Crystal record: Ga6P2NSb3 (P3m1)

Ga6P2NSb3 was modelled from Al6P2AsSb3 (P3m1; itself made from AlP by substitution) by replacing Al by Ga, then replacing As by N.

The geometry is from r2SCAN (VASP, 520 eV cutoff) under symmetry constraints. Values from PBEsol (VASP) follow a separate relaxation.

Computing times, on virtual CPUs of a shared Intel Xeon server
Method | k-points | One run
r2SCAN (VASP) | 9×9×2 | 3.3 min on 4 CPUs
PBEsol (VASP) | 9×9×2 | 2.7 min on 2 CPUs
HSE06 (VASP) | 8×8×2 | 43 min on 16 CPUs
One run is the wall time to compute the 12-atom cell from scratch, at fixed geometry with those k-points, plus any analysis of its bands, orbitals and charges, which differs between methods. HSE06 (VASP) takes its exact exchange from every second k-point along each axis.

A machine-learned potential finds that this structure, once disturbed, distorts and gains at least 57 meV per atom. The formation energy's elemental references include orthorhombic P. Optical values are for the mean permittivity over polarisations, from direct transitions, broadened by 0.1 eV or more, and lack excitons, local fields and phonons. They have a k-mesh of their own (12×12×4), which can leave them a few per cent off. Free electrons have Gaussian fillings of 0.2 eV here, and an assumed damping of 0.1 eV. In tests on transparent crystals, the index at 589 nm was typically 11% too high in PBEsol and 6% too high in r2SCAN. In tests on known metals, the reflectance of orange or red light was typically 5 points off, but up to 30 in coloured ones such as copper and gold. In tests on known crystals, the index and extinction at 193 nm were typically 0.1 off, and at times 0.6.

The crystal is trigonal (P3m1). Its primitive cell in extended XYZ format, in Å:
12
Lattice="3.9888 0 0 -1.9944 3.4544 0 0 0 19.928" pbc="T T T"
Ga 1.994 1.151 19.841
Ga 0 0 3.039
Ga 1.994 1.151 6.781
Ga 0 0 10.571
Ga 1.994 1.151 12.942
Ga 0 0 16.731
P 1.994 1.151 2.3
P 0 0 19.095
N 0 0 12.5
Sb 0 0 5.696
Sb 1.994 1.151 9.39
Sb 1.994 1.151 15.629

At 0 K, the machine-learned potential SevenNet-0 finds it unstable, with imaginary vibration at the zone centre (down to 55i cm⁻¹).

Property | r2SCAN | PBEsol
Formation energy (eV/atom) | −0.102 | −0.029
Volume per atom (Å³) | 22.88 | 22.62
Reflectance at 589 nm (%) | 32.8 | 38.8
Refractive index at 589 nm | 3.64 | 4.19
Extinction coefficient at 193 nm | 2.59 | 2.47

It has no band gap in r2SCAN. It has none in HSE06 either.